Relaxed structures: Sc3InN4

In Sc3InN4, one N atom in 16 (next to 2 In and 4 Sc) was replaced by C, O or Ge. All runs used one cell of 32 atoms, in which the atoms and the lattice relaxed.

C substituting for N (next to 2 In and 4 Sc) in Sc3InN4 (Cmmm), 1 in 16, spin-polarized, relaxed in LDA:
{"group": "Fmm2", "cell": {"a": 6.35, "b": 18.095, "c": 12.575}, "sites": [["C", "4a", 0, 0, 0.6272], ["In", "8b", 0.25, 0.25, 0.25], ["In", "8d", 0.2491, 0, 0.5015], ["N", "4a", 0, 0, 0.1299], ["N", "4a", 0, 0, 0.3693], ["N", "4a", 0, 0, 0.8734], ["N", "8c", 0, 0.2493, 0.1208], ["N", "8c", 0, 0.2499, 0.3789], ["N", "16e", 0.2484, 0.1299, 0.9991], ["N", "16e", 0.2493, 0.1218, 0.2502], ["Sc", "8b", 0.25, 0.25, 0.4997], ["Sc", "8c", 0, 0.1254, 0.1247], ["Sc", "8c", 0, 0.1255, 0.8753], ["Sc", "8c", 0, 0.1257, 0.3747], ["Sc", "8c", 0, 0.1263, 0.6249], ["Sc", "8d", 0.2488, 0, 0.2509]]}

O substituting for N (next to 2 In and 4 Sc) in Sc3InN4 (Cmmm), 1 in 16, relaxed in LDA:
{"group": "Fmm2", "cell": {"a": 6.341, "b": 17.902, "c": 12.604}, "sites": [["In", "8b", 0.25, 0.25, 0.2502], ["In", "8d", 0.2442, 0, 0.9962], ["N", "4a", 0, 0, 0.1286], ["N", "4a", 0, 0, 0.372], ["N", "4a", 0, 0, 0.8681], ["N", "8c", 0, 0.2494, 0.6207], ["N", "8c", 0, 0.2499, 0.8794], ["N", "16e", 0.248, 0.1269, 0.5011], ["N", "16e", 0.2494, 0.1212, 0.7498], ["O", "4a", 0, 0, 0.6317], ["Sc", "8b", 0.25, 0.25, 0.4996], ["Sc", "8c", 0, 0.125, 0.1255], ["Sc", "8c", 0, 0.1253, 0.8741], ["Sc", "8c", 0, 0.1257, 0.3756], ["Sc", "8c", 0, 0.1278, 0.6253], ["Sc", "8d", 0.2463, 0, 0.2515]]}

Ge substituting for N (next to 2 In and 4 Sc) in Sc3InN4 (Cmmm), 1 in 16, spin-polarized, relaxed in LDA:
{"group": "Fmm2", "cell": {"a": 6.427, "b": 18.354, "c": 12.78}, "sites": [["Ge", "4a", 0, 0, 0.6212], ["In", "8b", 0.25, 0.25, 0.2526], ["In", "8d", 0.2318, 0, 0.9902], ["N", "4a", 0, 0, 0.1302], ["N", "4a", 0, 0, 0.3679], ["N", "4a", 0, 0, 0.8685], ["N", "8c", 0, 0.2475, 0.1212], ["N", "8c", 0, 0.2495, 0.3796], ["N", "16e", 0.2445, 0.1323, 0.9969], ["N", "16e", 0.2484, 0.1239, 0.2509], ["Sc", "8b", 0.25, 0.25, 0.4996], ["Sc", "8c", 0, 0.1248, 0.1247], ["Sc", "8c", 0, 0.1283, 0.3775], ["Sc", "8c", 0, 0.1292, 0.8765], ["Sc", "8c", 0, 0.1371, 0.6301], ["Sc", "8d", 0.2346, 0, 0.2585]]}
